Monoclinic MnCuSi from first principles

MnCuSi was built from MnFeSi (P3m1) by replacing Fe by Cu.

We optimised the atoms and lattice with plane-wave PBEsol, keeping the symmetry. We then ran the hybrid HSE06 on the result. For comparison we relaxed it with the machine-learned potential SevenNet-l3i5 and r2SCAN.

Computing times, on virtual CPUs of a shared AMD EPYC server
Method | k-points | One run
PBEsol | 9×9×9 | 4.6 min on 4 CPUs
r2SCAN | 9×9×9 | 3 min on 4 CPUs
HSE06 | 9×9×9 | 7.2 min on 16 CPUs
SevenNet-l3i5 | n/a | under 1 s on 1 CPU
PBEsol+DMFT (w2dynamics) | 10×10×10 | not given
One run is the wall time to compute the 12-atom cell from scratch, at fixed geometry with those k-points, plus any analysis of its bands, orbitals and charges, which differs between methods. DMFT's k-points and times are for primitive cells, which can have fewer atoms, and one run covers its bands and all the iterations of its loop.

The cell's proportions changed by 37% as it relaxed. The formation energy's elemental references include antiferromagnetic fcc Mn. HSE06 tends to make a metal's bands too wide and its moments too large, so a GGA is often nearer to measurement. The density of states is a broadened average over interpolated bands, and can be 20% or more from the value at the Fermi level itself. The spins were started antiparallel, and another order may lie lower.

The crystal is monoclinic (Cm). Its primitive cell in extended XYZ format, in Å:
12
Lattice="-3.5475 0 0 1.7737 -4.5773 -5.4312 1.7737 -3.2807 4.5459" pbc="T T T"
Si -1.774 -1.329 -1.085
Si 1.774 -6.54 0.188
Si 0 -5.26 -1.525
Si 0 -2.608 0.634
Mn 0 -7.696 -0.847
Mn 0 -5.15 0.861
Mn -1.774 -3.766 -0.405
Mn -1.774 -1.222 1.304
Cu 1.774 -4.332 -2.887
Cu 0 -2.8 -1.97
Cu 1.774 -3.685 2.103
Cu 1.774 -6.727 -2.416

Formation energy (eV/atom): SevenNet-l3i5 gives −0.139, r2SCAN gives −0.128
Spin moment per atom (μB): HSE06 gives 0.53, r2SCAN gives 0.49
Volume per atom (Å³): SevenNet-l3i5 gives 11.75, r2SCAN gives 12.26
Density of states within 0.4 eV of E_F (states/eV per atom): HSE06 gives 0.30, r2SCAN gives 0.46

Dynamical mean-field theory (PBEsol+DMFT in w2dynamics; U = 6 eV and J = 0.76 eV on Mn d) describes the paramagnet at 600 K. Such results depend on U and J. The paramagnet is a bad metal, in which d electrons of Mn scatter too strongly to form quasiparticles, so it has no mass enhancement. It has unscreened d moments of up to 1.7 μB.